Relaxed structures: IrSn2

In IrSn2, every Ir atom was replaced by Ag, Pt or Au. Each began in the structure of IrSn2, and the atoms and the lattice relaxed within its symmetry.

AgSn2 (Fm-3m), relaxed in PBE (VASP):
{"group": "Fm-3m", "cell": {"a": 6.806}, "sites": [["Ag", "4a", 0, 0, 0], ["Sn", "8c", 0.25, 0.25, 0.25]]}

AuSn2 (Fm-3m), relaxed in PBE (VASP):
{"group": "Fm-3m", "cell": {"a": 6.801}, "sites": [["Au", "4a", 0, 0, 0], ["Sn", "8c", 0.25, 0.25, 0.25]]}

AuSn2 (Fm-3m), held on the lattice of IrSn2, relaxed in PBE (VASP):
{"group": "Fm-3m", "cell": {"a": 6.433}, "sites": [["Au", "4a", 0, 0, 0], ["Sn", "8c", 0.25, 0.25, 0.25]]}
